Computed properties of Cd2Ta3 (P4/mbm)

Cd2Ta3 was modelled from Be2Ta3 (P4/mbm) by replacing Be by Cd.

Method
The geometry is from PBEsol (Quantum ESPRESSO, 50 Ry cutoff) under symmetry constraints. Single-point runs followed with r2SCAN (VASP). Values from the machine-learned potential PET-OMat-S follow a separate relaxation.

Computing times, on virtual CPUs of a shared server
Method | k-points | One run
PBEsol (Quantum ESPRESSO) | 5×5×10 | 2.7 min on 8 CPUs
r2SCAN (VASP) | 5×5×10 | not given
PET-OMat-S | n/a | under 1 s on 1 CPU
One run is the wall time to compute the 10-atom cell from scratch, at fixed geometry with those k-points, plus any analysis of its bands, orbitals and charges, which differs between methods.

A machine-learned potential finds that this structure, once disturbed, distorts and gains at least 199 meV per atom. The density of states is a broadened average over interpolated bands, and can be 20% or more from the value at the Fermi level itself.

Structure
The crystal is tetragonal (P4/mbm). Its primitive cell in fractional coordinates:
a, b, c = 7.53, 7.53, 3.27 Å; α, β, γ = 90°, 90°, 90°
Cd 0.6244 0.1244 0
Cd 0.3756 0.8756 0
Cd 0.8756 0.6244 0
Cd 0.1244 0.3756 0
Ta 0.5 0.5 0
Ta 0 0 0
Ta 0.1777 0.6777 0.5
Ta 0.8223 0.3223 0.5
Ta 0.3223 0.1777 0.5
Ta 0.6777 0.8223 0.5

Properties
Property | Method and value
Formation energy (eV/atom) | PBEsol gives 0.664, PET-OMat-S gives 0.666
Volume per atom (Å³) | PBEsol gives 18.54, PET-OMat-S gives 19.32
Density of states at E_F (states/eV per atom) | PBEsol gives 0.80, r2SCAN gives 0.69

It has no band gap in PBEsol, and the states at the Fermi level are mainly Ta d.

Stability
At 0 K, PET-OMat-S finds it unstable, with imaginary vibration at the zone centre (down to 53i cm⁻¹). In PBEsol it is unstable against its elements.